Relaxed structures: Ca3ZnAl3Ge2

In Ca3ZnAl3Ge2, every Zn atom was replaced by Cu or Au. Each began in the structure of Ca3ZnAl3Ge2, and the atoms and the lattice relaxed within its symmetry.

Ca3ZnAl3Ge2 (P-62m), relaxed in SOGGA (VASP):
{"group": "P-62m", "cell": {"a": 6.95, "c": 4.349}, "sites": [["Al", "3g", 0, 0.7607, 0.5], ["Ca", "3f", 0, 0.4194, 0], ["Ge", "2d", "1/3", "2/3", 0.5], ["Zn", "1a", 0, 0, 0]]}

Ca3ZnAl3Ge2 (P-62m), relaxed in AM05 (VASP):
{"group": "P-62m", "cell": {"a": 6.967, "c": 4.364}, "sites": [["Al", "3g", 0, 0.7608, 0.5], ["Ca", "3f", 0, 0.4194, 0], ["Ge", "2d", "1/3", "2/3", 0.5], ["Zn", "1a", 0, 0, 0]]}

Ca3ZnAl3Ge2 (P-62m), relaxed in r2SCAN+SOC (our DFT code):
{"group": "P-62m", "cell": {"a": 7.023, "c": 4.379}, "sites": [["Al", "3g", 0, 0.7617, 0.5], ["Ca", "3f", 0, 0.419, 0], ["Ge", "2d", "1/3", "2/3", 0.5], ["Zn", "1a", 0, 0, 0]]}

Ca3CuAl3Ge2 (P-62m), relaxed in PBEsol (our DFT code):
{"group": "P-62m", "cell": {"a": 6.918, "c": 4.3}, "sites": [["Al", "3g", 0, 0.7669, 0.5], ["Ca", "3f", 0, 0.4193, 0], ["Cu", "1a", 0, 0, 0], ["Ge", "2d", "1/3", "2/3", 0.5]]}

Ca3CuAl3Ge2 (P-62m), relaxed in AM05 (VASP):
{"group": "P-62m", "cell": {"a": 6.918, "c": 4.315}, "sites": [["Al", "3g", 0, 0.7669, 0.5], ["Ca", "3f", 0, 0.4196, 0], ["Cu", "1a", 0, 0, 0], ["Ge", "2d", "1/3", "2/3", 0.5]]}

Ca3AuAl3Ge2 (P-62m), relaxed in PBEsol (our DFT code):
{"group": "P-62m", "cell": {"a": 6.957, "c": 4.344}, "sites": [["Al", "3g", 0, 0.7618, 0.5], ["Au", "1a", 0, 0, 0], ["Ca", "3f", 0, 0.4271, 0], ["Ge", "2d", "1/3", "2/3", 0.5]]}

Ca3AuAl3Ge2 (P-62m), relaxed in SOGGA (VASP):
{"group": "P-62m", "cell": {"a": 6.938, "c": 4.339}, "sites": [["Al", "3g", 0, 0.7622, 0.5], ["Au", "1a", 0, 0, 0], ["Ca", "3f", 0, 0.4273, 0], ["Ge", "2d", "1/3", "2/3", 0.5]]}

Ca3AuAl3Ge2 (P-62m), relaxed in AM05 (VASP):
{"group": "P-62m", "cell": {"a": 6.956, "c": 4.352}, "sites": [["Al", "3g", 0, 0.7624, 0.5], ["Au", "1a", 0, 0, 0], ["Ca", "3f", 0, 0.4273, 0], ["Ge", "2d", "1/3", "2/3", 0.5]]}

Ca3AuAl3Ge2 (P-62m), relaxed in r2SCAN+SOC (our DFT code):
{"group": "P-62m", "cell": {"a": 6.998, "c": 4.368}, "sites": [["Al", "3g", 0, 0.7631, 0.5], ["Au", "1a", 0, 0, 0], ["Ca", "3f", 0, 0.4265, 0], ["Ge", "2d", "1/3", "2/3", 0.5]]}
